Relaxed structures: Zr3Al2

In Zr3Al2, one Zr atom in 24 (site 2 of 3) was replaced by Ti or Hf. All runs used one cell of 40 atoms, in which the atoms and the lattice relaxed.

Zr3Al2 (P42/mnm), relaxed in r2SCAN+SOC:
{"group": "P4_2/mnm", "cell": {"a": 7.659, "c": 6.981}, "sites": [["Al", "8j", 0.1208, 0.8792, 0.2849], ["Zr", "4d", 0, 0.5, 0.25], ["Zr", "4f", 0.1582, 0.1582, 0], ["Zr", "4g", 0.1976, 0.1976, 0.5]]}

Ti substituting for Zr (site 2 of 3) in Zr3Al2 (P42/mnm), 1 in 24, relaxed in r2SCAN:
{"group": "Imm2", "cell": {"a": 10.83, "b": 13.906, "c": 10.796}, "sites": [["Al", "4d", 0, 0.1036, 0.6242], ["Al", "4d", 0, 0.1082, 0.381], ["Al", "4d", 0, 0.3896, 0.3785], ["Al", "4d", 0, 0.3902, 0.6216], ["Al", "8e", 0.12, 0.3565, 0.9997], ["Al", "8e", 0.1206, 0.1384, 0.9974], ["Ti", "2a", 0, 0, 0.8431], ["Zr", "2a", 0, 0, 0.1601], ["Zr", "2b", 0, 0.5, 0.1586], ["Zr", "2b", 0, 0.5, 0.8415], ["Zr", "4c", 0.1929, 0.5, 0.5], ["Zr", "4c", 0.1996, 0, 0.4978], ["Zr", "4d", 0, 0.247, 0.8031], ["Zr", "4d", 0, 0.2474, 0.1954], ["Zr", "8e", 0.1594, 0.2493, 0.5016], ["Zr", "8e", 0.249, 0.1214, 0.7502], ["Zr", "8e", 0.2499, 0.1235, 0.2495]]}

Ti substituting for Zr (site 2 of 3) in Zr3Al2 (P42/mnm), 1 in 24, relaxed in PBEsol:
{"group": "Imm2", "cell": {"a": 10.74, "b": 13.777, "c": 10.699}, "sites": [["Al", "4d", 0, 0.1031, 0.6246], ["Al", "4d", 0, 0.1076, 0.3806], ["Al", "4d", 0, 0.3903, 0.3778], ["Al", "4d", 0, 0.3912, 0.6224], ["Al", "8e", 0.1206, 0.3555, 0.9997], ["Al", "8e", 0.1211, 0.1389, 0.9973], ["Ti", "2a", 0, 0, 0.8439], ["Zr", "2a", 0, 0, 0.1593], ["Zr", "2b", 0, 0.5, 0.1571], ["Zr", "2b", 0, 0.5, 0.8432], ["Zr", "4c", 0.1938, 0.5, 0.4999], ["Zr", "4c", 0.2007, 0, 0.4977], ["Zr", "4d", 0, 0.2469, 0.8019], ["Zr", "4d", 0, 0.2472, 0.1964], ["Zr", "8e", 0.1582, 0.2495, 0.5018], ["Zr", "8e", 0.249, 0.1211, 0.7501], ["Zr", "8e", 0.2498, 0.1233, 0.2495]]}

Hf substituting for Zr (site 2 of 3) in Zr3Al2 (P42/mnm), 1 in 24, relaxed in r2SCAN:
{"group": "Imm2", "cell": {"a": 10.825, "b": 13.945, "c": 10.826}, "sites": [["Al", "4d", 0, 0.1066, 0.6211], ["Al", "4d", 0, 0.1081, 0.3795], ["Al", "4d", 0, 0.3919, 0.6211], ["Al", "4d", 0, 0.3922, 0.3791], ["Al", "8e", 0.1207, 0.357, 0.9998], ["Al", "8e", 0.1207, 0.1421, 0], ["Hf", "2a", 0, 0, 0.8429], ["Zr", "2a", 0, 0, 0.1592], ["Zr", "2b", 0, 0.5, 0.1579], ["Zr", "2b", 0, 0.5, 0.8418], ["Zr", "4c", 0.1973, 0.5, 0.4997], ["Zr", "4c", 0.1982, 0, 0.4987], ["Zr", "4d", 0, 0.2486, 0.8023], ["Zr", "4d", 0, 0.2498, 0.1975], ["Zr", "8e", 0.1583, 0.25, 0.5002], ["Zr", "8e", 0.2494, 0.1227, 0.75], ["Zr", "8e", 0.25, 0.3762, 0.7499]]}

Hf substituting for Zr (site 2 of 3) in Zr3Al2 (P42/mnm), 1 in 24, relaxed in PBEsol:
{"group": "Imm2", "cell": {"a": 10.729, "b": 13.827, "c": 10.728}, "sites": [["Al", "4d", 0, 0.1055, 0.6215], ["Al", "4d", 0, 0.1069, 0.3787], ["Al", "4d", 0, 0.3928, 0.6217], ["Al", "4d", 0, 0.3931, 0.3786], ["Al", "8e", 0.1212, 0.3561, 0.9998], ["Al", "8e", 0.1214, 0.1432, 0.0002], ["Hf", "2a", 0, 0, 0.8446], ["Zr", "2a", 0, 0, 0.1574], ["Zr", "2b", 0, 0.5, 0.1565], ["Zr", "2b", 0, 0.5, 0.8433], ["Zr", "4c", 0.1986, 0.5, 0.4998], ["Zr", "4c", 0.1997, 0, 0.4986], ["Zr", "4d", 0, 0.2485, 0.8009], ["Zr", "4d", 0, 0.2499, 0.199], ["Zr", "8e", 0.1567, 0.2498, 0.5002], ["Zr", "8e", 0.2494, 0.1229, 0.75], ["Zr", "8e", 0.2499, 0.3758, 0.7499]]}

Hf substituting for Zr (site 2 of 3) in Zr3Al2 (P42/mnm), 1 in 24, relaxed in r2SCAN+SOC:
{"group": "Imm2", "cell": {"a": 10.824, "b": 13.95, "c": 10.825}, "sites": [["Al", "4d", 0, 0.1063, 0.6212], ["Al", "4d", 0, 0.1078, 0.3794], ["Al", "4d", 0, 0.3919, 0.6211], ["Al", "4d", 0, 0.3923, 0.3791], ["Al", "8e", 0.1206, 0.3569, 0.9998], ["Al", "8e", 0.1208, 0.1422, 0], ["Hf", "2a", 0, 0, 0.8434], ["Zr", "2a", 0, 0, 0.1587], ["Zr", "2b", 0, 0.5, 0.1578], ["Zr", "2b", 0, 0.5, 0.8419], ["Zr", "4c", 0.1974, 0.5, 0.4998], ["Zr", "4c", 0.1984, 0, 0.4987], ["Zr", "4d", 0, 0.2486, 0.8022], ["Zr", "4d", 0, 0.2498, 0.1976], ["Zr", "8e", 0.1581, 0.2499, 0.5002], ["Zr", "8e", 0.2494, 0.123, 0.75], ["Zr", "8e", 0.2499, 0.3758, 0.7499]]}
